Crystal record: BaHo2FeS5 (I4/mcm)

The starting structure is that of BaSm2FeS5 (I4/mcm), with Sm replaced by Ho.

Method
VASP relaxed the atoms and the lattice in PBE, with PBE PAW potentials (S, Fe_pv, Ba_sv_GW, Ho_3), a 520 eV cutoff, Gaussian smearing of 0.05 eV and 4×4×4 k-points along the computed cell's own vectors. The spins are collinear and spin–orbit coupling is left out, so no moment has an orbital part. An atom's moment is the part within a sphere round it, so the atoms' moments needn't add up to the cell's. In a test, such moments on V to Ni lay typically 0.2 to 0.4 μB from measured ordered moments. In a test, a search of spin orders like the one below ended with antiparallel spins for three in four known antiferromagnets, and with parallel ones for seven in eight ferromagnets.

Computing times, on virtual CPUs of a shared Intel Xeon server
Method | k-points | Work | Runs | Total CPU time
PBE (VASP) | 4×4×4 | 1 cell of 18 atoms, relaxed | 3 | 77 min
A total includes any relaxation, mostly from another method's geometry, and further runs for band edges, spin states, other properties or references, whose cells and meshes can differ.

The 4f electrons of Ho are frozen in the core, as in Ho³⁺, so no computed moment includes theirs. By Hund's rules the free ion has 10 μB, from spin and orbit together, and a crystal's field can lower that. The PBE formation energy is against the pure elements, each relaxed by the same method. It includes the fitted corrections of Wang et al. (2021) that the Materials Project uses: −0.503 eV for each S. In a test on known compounds, such values lay typically 0.05 eV per atom from measured enthalpies, and over 0.18 in one case of ten. It doesn't show whether the crystal is stable against other compounds.

Structure
The crystal is tetragonal (I4/mcm). Its 18-atom cell in extended XYZ format, in Å:
18
Lattice="-3.8277 3.8277 6.6896 3.8277 -3.8277 6.6896 3.8277 3.8277 -6.6896" pbc="T T T"
S 2.696 -1.132 8.444
S 2.696 -1.132 4.935
S 1.132 4.959 -1.754
S 2.696 1.132 -1.754
S 1.132 2.696 4.935
S 1.132 2.696 8.444
S 2.696 1.132 1.754
S 1.132 4.959 1.754
S 0 0 6.69
S 0 0 0
Fe 0 3.828 3.345
Fe 3.828 0 3.345
Ba 0 0 3.345
Ba 0 0 10.034
Ho 1.236 2.592 0
Ho 5.063 1.236 0
Ho -1.236 2.592 6.69
Ho 2.592 1.236 6.69

Spin moments in μB, without the 4f electrons of Ho, in the same order of atoms:
PBE: 0.09 0.09 0.09 0.09 0.09 0.09 0.09 0.09 0.05 0.05 3.12 3.12 0.00 0.00 0.05 0.05 0.05 0.05

Results
Net spin moment of the 18-atom cell, without the 4f electrons of Ho: PBE gives 8.00 μB
Formation energy: PBE gives −1.948 eV/atom
Volume: PBE gives 21.78 Å³ per atom

In PBE the state given has parallel spins, and no gap or one of under 0.1 eV. Its spins started with sizes of 5 μB on Fe. The crystal was first relaxed from a start with parallel spins, and one other pattern of signs was then tried at that geometry. The first state is the one given. The other had antiparallel spins that cancel, and lay 101 meV per atom of Fe above it. An order that wasn't tried may lie lower. The relaxation kept the symmetry of the atoms and their starting spins. Any distortions of under 0.02 Å were then averaged out.